In4AsP2N (P-42m)

In4AsP2N was derived from InP (F-43m) by replacing 25% of the P by As in an ordered pattern, then replacing 33.3% of the P by N in an ordered pattern.

Method
VASP relaxed the cell in PBEsol, with PBE PAW potentials (N, P, As, In_d), a 520 eV cutoff, Gaussian smearing of 0.1 eV. A copy was also relaxed with the machine-learned potential PET-MAD-S 1.6.

Computing times, on virtual CPUs of a shared server
Method | k-points | Work | Runs | Total CPU time
PBEsol (VASP) | 7×7×7 | 4 cells of 8 atoms, relaxed, some with elastic constants | 95 | 13 h
PET-MAD-S 1.6 | n/a | 4 cells of 8 atoms, relaxed, some with phonons and elastic constants | 103 | 1.2 min
This crystal was computed as one of a series. A total includes any relaxation, mostly from another method's geometry, and further runs for band edges, spin states, other properties or references, whose cells and meshes can differ.

The formation energy's elemental references include orthorhombic P.

Structure
The crystal is tetragonal (P-42m). Its primitive cell in extended XYZ format, in Å:
8
Lattice="-5.6927 0 0 0 0 5.7098 0 5.7098 0" pbc="T T T"
As -1.423 4.282 4.282
N -1.423 1.427 1.427
P -4.27 1.427 4.282
P -4.27 4.282 1.427
In -0.102 0.146 0.146
In -0.102 2.709 2.709
In -2.745 2.709 0.146
In -2.745 0.146 2.709

Properties
Method | Formation energy (eV/atom) | Volume per atom (Å³) | Bulk modulus (GPa)
PBEsol | −0.047 | 23.20 | n/a
PET-MAD-S 1.6 | −0.203 | 23.38 | 75

It has no band gap in PBEsol.

Stability
At 0 K, PET-MAD-S 1.6 finds no imaginary vibration in a supercell of 64 atoms. Its PBEsol energy of mixing from In4AsP3 and In4AsN3 in the P-43m structure is +49 meV/atom.